Relaxed structures: HfTi2NbN4

One point defect at a time was put into HfTi2NbN4: Ti vacancy (site 1 of 2); Ti-on-Nb antisite. The perfect cell has 32 atoms. Its lattice was held, and the atoms relaxed.

HfTi2NbN4 (P4mm), relaxed in r2SCAN+SOC:
{"group": "P4mm", "cell": {"a": 3.093, "c": 8.713}, "sites": [["Hf", "1a", 0, 0, 0.4968], ["N", "1a", 0, 0, 0.245], ["N", "1a", 0, 0, 0.7547], ["N", "1b", 0.5, 0.5, 0.0064], ["N", "1b", 0.5, 0.5, 0.4943], ["Nb", "1b", 0.5, 0.5, 0.7642], ["Ti", "1a", 0, 0, 0.0014], ["Ti", "1b", 0.5, 0.5, 0.2372]]}

A neutral Ti vacancy (site 1 of 2) in HfTi2NbN4 (P4mm), 32-atom cell, relaxed in r2SCAN:
{"group": "I4mm", "cell": {"a": 6.186, "c": 17.43}, "sites": [["Hf", "2a", 0, 0, 0.246], ["Hf", "2a", 0, 0, 0.7553], ["Hf", "4b", 0, 0.5, 0.2533], ["N", "2a", 0, 0, 0.1196], ["N", "2a", 0, 0, 0.3729], ["N", "2a", 0, 0, 0.6253], ["N", "2a", 0, 0, 0.8789], ["N", "4b", 0, 0.5, 0.1227], ["N", "4b", 0, 0.5, 0.3779], ["N", "8c", 0.2455, 0.2455, 0.9969], ["N", "8c", 0.249, 0.249, 0.7526], ["Nb", "8c", 0.2473, 0.2473, 0.6145], ["Ti", "2a", 0, 0, 0.0017], ["Ti", "4b", 0, 0.5, 0.4979], ["Ti", "8c", 0.2428, 0.2428, 0.3854]]}

A neutral Ti vacancy (site 1 of 2) in HfTi2NbN4 (P4mm), 32-atom cell, relaxed in PBEsol:
{"group": "I4mm", "cell": {"a": 6.146, "c": 17.31}, "sites": [["Hf", "2a", 0, 0, 0.2464], ["Hf", "2a", 0, 0, 0.7548], ["Hf", "4b", 0, 0.5, 0.2527], ["N", "2a", 0, 0, 0.1188], ["N", "2a", 0, 0, 0.3744], ["N", "2a", 0, 0, 0.6229], ["N", "2a", 0, 0, 0.8796], ["N", "4b", 0, 0.5, 0.1217], ["N", "4b", 0, 0.5, 0.3784], ["N", "8c", 0.2458, 0.2458, 0.9974], ["N", "8c", 0.2494, 0.2494, 0.7529], ["Nb", "8c", 0.2464, 0.2464, 0.6163], ["Ti", "2a", 0, 0, 0.0003], ["Ti", "4b", 0, 0.5, 0.498], ["Ti", "8c", 0.2432, 0.2432, 0.3841]]}

A neutral Ti vacancy (site 1 of 2) in HfTi2NbN4 (P4mm), 32-atom cell, relaxed in r2SCAN+SOC:
{"group": "I4mm", "cell": {"a": 6.186, "c": 17.426}, "sites": [["Hf", "2a", 0, 0, 0.2457], ["Hf", "2a", 0, 0, 0.7552], ["Hf", "4b", 0, 0.5, 0.2536], ["N", "2a", 0, 0, 0.1195], ["N", "2a", 0, 0, 0.3729], ["N", "2a", 0, 0, 0.625], ["N", "2a", 0, 0, 0.8788], ["N", "4b", 0, 0.5, 0.123], ["N", "4b", 0, 0.5, 0.3778], ["N", "8c", 0.2454, 0.2454, 0.9969], ["N", "8c", 0.249, 0.249, 0.7526], ["Nb", "8c", 0.247, 0.247, 0.6146], ["Ti", "2a", 0, 0, 0.0019], ["Ti", "4b", 0, 0.5, 0.4977], ["Ti", "8c", 0.2424, 0.2424, 0.3854]]}

A neutral Ti-on-Nb antisite in HfTi2NbN4 (P4mm), 32-atom cell, relaxed in r2SCAN:
{"group": "I4mm", "cell": {"a": 6.186, "c": 17.43}, "sites": [["Hf", "8c", 0.2499, 0.2499, 0.0012], ["N", "2a", 0, 0, 0.0026], ["N", "2a", 0, 0, 0.2492], ["N", "2a", 0, 0, 0.501], ["N", "2a", 0, 0, 0.7471], ["N", "4b", 0, 0.5, 0.0028], ["N", "4b", 0, 0.5, 0.247], ["N", "8c", 0.2434, 0.2434, 0.3726], ["N", "8c", 0.2498, 0.2498, 0.6275], ["Nb", "2a", 0, 0, 0.8681], ["Nb", "4b", 0, 0.5, 0.3683], ["Ti", "2a", 0, 0, 0.1315], ["Ti", "2a", 0, 0, 0.366], ["Ti", "2a", 0, 0, 0.6329], ["Ti", "4b", 0, 0.5, 0.1313], ["Ti", "8c", 0.2488, 0.2488, 0.2495]]}

A neutral Ti-on-Nb antisite in HfTi2NbN4 (P4mm), 32-atom cell, relaxed in PBEsol:
{"group": "I4mm", "cell": {"a": 6.146, "c": 17.31}, "sites": [["Hf", "8c", 0.25, 0.25, 0.5012], ["N", "2a", 0, 0, 0.0026], ["N", "2a", 0, 0, 0.2492], ["N", "2a", 0, 0, 0.5008], ["N", "2a", 0, 0, 0.7474], ["N", "4b", 0, 0.5, 0.0028], ["N", "4b", 0, 0.5, 0.2472], ["N", "8c", 0.2441, 0.2441, 0.372], ["N", "8c", 0.2499, 0.2499, 0.628], ["Nb", "2a", 0, 0, 0.8692], ["Nb", "4b", 0, 0.5, 0.3692], ["Ti", "2a", 0, 0, 0.1305], ["Ti", "2a", 0, 0, 0.3673], ["Ti", "2a", 0, 0, 0.6319], ["Ti", "4b", 0, 0.5, 0.1305], ["Ti", "8c", 0.2491, 0.2491, 0.2493]]}

A neutral Ti-on-Nb antisite in HfTi2NbN4 (P4mm), 32-atom cell, relaxed in r2SCAN+SOC:
{"group": "I4mm", "cell": {"a": 6.186, "c": 17.426}, "sites": [["Hf", "8c", 0.2498, 0.2498, 0.0012], ["N", "2a", 0, 0, 0.0027], ["N", "2a", 0, 0, 0.2492], ["N", "2a", 0, 0, 0.501], ["N", "2a", 0, 0, 0.7471], ["N", "4b", 0, 0.5, 0.0029], ["N", "4b", 0, 0.5, 0.247], ["N", "8c", 0.2432, 0.2432, 0.3725], ["N", "8c", 0.2497, 0.2497, 0.6275], ["Nb", "2a", 0, 0, 0.8684], ["Nb", "4b", 0, 0.5, 0.3685], ["Ti", "2a", 0, 0, 0.1313], ["Ti", "2a", 0, 0, 0.3659], ["Ti", "2a", 0, 0, 0.6327], ["Ti", "4b", 0, 0.5, 0.1312], ["Ti", "8c", 0.2495, 0.2495, 0.2494]]}
